Relaxed structures: TaNbN2

Biaxial strain was applied to TaNbN2 in the (001) plane. Positive strain is tensile. Indices refer to the conventional cell of the ordered crystal (Imm2). On the tetragonal axes of the simpler crystal in which Nb and Ta aren't told apart, (001) is of the type {001}. The atoms and the rest of the lattice relaxed, so that the only stress is the imposed one.

TaNbN2 (Imm2), relaxed in vdW-DF2 (SIESTA):
{"group": "Imm2", "cell": {"a": 2.968, "b": 2.975, "c": 10.519}, "sites": [["N", "2a", 0, 0, 0.0846], ["N", "2b", 0, 0.5, 0.3292], ["Nb", "2a", 0, 0, 0.5013], ["Ta", "2b", 0, 0.5, 0.7501]]}

TaNbN2 (Imm2), -1% biaxial strain in the (001) plane, relaxed in PBEsol (VASP):
{"group": "Imm2", "cell": {"a": 2.859, "b": 2.86, "c": 10.271}, "sites": [["N", "2a", 0, 0, 0.084], ["N", "2b", 0, 0.5, 0.3307], ["Nb", "2a", 0, 0, 0.5007], ["Ta", "2b", 0, 0.5, 0.7498]]}

TaNbN2 (Imm2), -1% biaxial strain in the (001) plane, relaxed in vdW-DF2 (SIESTA):
{"group": "Imm2", "cell": {"a": 2.938, "b": 2.945, "c": 10.567}, "sites": [["N", "2a", 0, 0, 0.0847], ["N", "2b", 0, 0.5, 0.3293], ["Nb", "2a", 0, 0, 0.5013], ["Ta", "2b", 0, 0.5, 0.75]]}

TaNbN2 (Imm2), -2% biaxial strain in the (001) plane, relaxed in PBEsol (VASP):
{"group": "Imm2", "cell": {"a": 2.83, "b": 2.831, "c": 10.322}, "sites": [["N", "2a", 0, 0, 0.0842], ["N", "2b", 0, 0.5, 0.331], ["Nb", "2a", 0, 0, 0.5005], ["Ta", "2b", 0, 0.5, 0.7496]]}

TaNbN2 (Imm2), -2% biaxial strain in the (001) plane, relaxed in vdW-DF2 (SIESTA):
{"group": "Imm2", "cell": {"a": 2.908, "b": 2.915, "c": 10.618}, "sites": [["N", "2a", 0, 0, 0.0849], ["N", "2b", 0, 0.5, 0.3295], ["Nb", "2a", 0, 0, 0.5011], ["Ta", "2b", 0, 0.5, 0.7498]]}

TaNbN2 (Imm2), -3% biaxial strain in the (001) plane, relaxed in PBEsol (VASP):
{"group": "Imm2", "cell": {"a": 2.801, "b": 2.802, "c": 10.376}, "sites": [["N", "2a", 0, 0, 0.0845], ["N", "2b", 0, 0.5, 0.3313], ["Nb", "2a", 0, 0, 0.5002], ["Ta", "2b", 0, 0.5, 0.7493]]}

TaNbN2 (Imm2), -3% biaxial strain in the (001) plane, relaxed in vdW-DF2 (SIESTA):
{"group": "Imm2", "cell": {"a": 2.879, "b": 2.886, "c": 10.669}, "sites": [["N", "2a", 0, 0, 0.0851], ["N", "2b", 0, 0.5, 0.3297], ["Nb", "2a", 0, 0, 0.5009], ["Ta", "2b", 0, 0.5, 0.7495]]}

TaNbN2 (Imm2), -3% biaxial strain in the (001) plane, other dimensions held, relaxed in PBEsol (VASP):
{"group": "Imm2", "cell": {"a": 2.801, "b": 2.802, "c": 10.222}, "sites": [["N", "2a", 0, 0, 0.0843], ["N", "2b", 0, 0.5, 0.3314], ["Nb", "2a", 0, 0, 0.5002], ["Ta", "2b", 0, 0.5, 0.7494]]}

TaNbN2 (Imm2), -3% biaxial strain in the (001) plane, other dimensions held, relaxed in vdW-DF2 (SIESTA):
{"group": "Imm2", "cell": {"a": 2.879, "b": 2.886, "c": 10.52}, "sites": [["N", "2a", 0, 0, 0.0849], ["N", "2b", 0, 0.5, 0.3299], ["Nb", "2a", 0, 0, 0.5008], ["Ta", "2b", 0, 0.5, 0.7496]]}
